Computed properties of Ni6Co8AlRu (I4/mmm)

Ni6Co8AlRu was built from Ti3Co4Al (P4/mmm) by replacing Ti by Ni, then replacing 50% of the Al by Ru in an ordered pattern.

How was it computed?
PBEsol: plane-wave DFT (VASP), gave the structure
PET-OMat-S: machine-learned potential, relaxed for itself

Computing times, on virtual CPUs of a shared Intel Xeon server
Method | k-points | One run
PBEsol (VASP) | 6×6×6 | not given
r2SCAN (VASP) | 6×6×6 | not given
PET-OMat-S | n/a | under 1 s on 1 CPU
PBEsol+DMFT (w2dynamics) | 8×8×8 | 22 min on 16 CPUs
One run is the wall time to compute the 16-atom cell from scratch, at fixed geometry with those k-points, plus any analysis of its bands, orbitals and charges, which differs between methods. DMFT's k-points and times are for primitive cells, which can have fewer atoms, and one run covers its bands and all the iterations of its loop.

The anisotropy is the energy with the spins across an axis, as a mean over such directions, less that with them along it. Here that axis is the crystal's main axis of symmetry. It is the spin-orbit part alone, with no dipolar or shape energy, for a perfectly ordered crystal at 0 K, from the magnetic force theorem on a finer k-mesh than the one listed (in the first method, 13×13×13). In tests on 17 metals, PBEsol gave the measured sign for 16, but came within a factor of two for only 10. The spins were started parallel, and another order may lie lower.

Where are the atoms?
The crystal is tetragonal (I4/mmm). Its primitive cell in fractional coordinates:
a, b, c = 4.917, 4.917, 7.873 Å; α, β, γ = 108.2°, 108.2°, 90°
Ru 0.25 0.75 0.5
Al 0.75 0.25 0.5
Ni 0 0 0
Ni 0.5 0.5 0
Ni 0.25 0.25 0.5
Ni 0.75 0.75 0.5
Ni 0.0008 0.5008 0.0016
Ni 0.4992 0.9992 0.9984
Co 0.3713 0.8713 0.2445
Co 0.8731 0.3731 0.2445
Co 0.6269 0.1269 0.7555
Co 0.1287 0.6287 0.7555
Co 0.8731 0.8713 0.2445
Co 0.3713 0.3731 0.2445
Co 0.1287 0.1269 0.7555
Co 0.6269 0.6287 0.7555

What does the calculation predict?
Property | Method and value
Formation energy (eV/atom) | PBEsol gives −0.028, PET-OMat-S gives −0.025
Spin moment per atom (μB) | PBEsol gives 0.92
Volume per atom (Å³) | PBEsol gives 10.68, PET-OMat-S gives 11.14
Magnetocrystalline anisotropy (positive for an easy axis), in meV/atom | PBEsol gives 0.043

It has no band gap in PBEsol, and the states at the Fermi level are mainly Co d and Ni d. r2SCAN in the program VASP disagrees on the spin moment per atom, giving 1.21 μB. Dynamical mean-field theory (PBEsol+DMFT in w2dynamics; U = 7.3 eV and J = 0.88 eV on Co d; U = 8.5 eV and J = 0.93 eV on Ni d; U = 4.7 eV and J = 0.62 eV on Ru d) describes the paramagnet at 600 K. Such results depend on U and J. The paramagnet is a Fermi liquid. It has a mass enhancement of 2.1 and unscreened d moments of up to 0.8 μB.

What is known of its stability?
At 0 K, PET-OMat-S finds no imaginary vibration in a supercell of 64 atoms. Its PBEsol energy of mixing from Ni3Co4Al and Ni3Co4Ru in the P4/mmm structure is −9 meV/atom.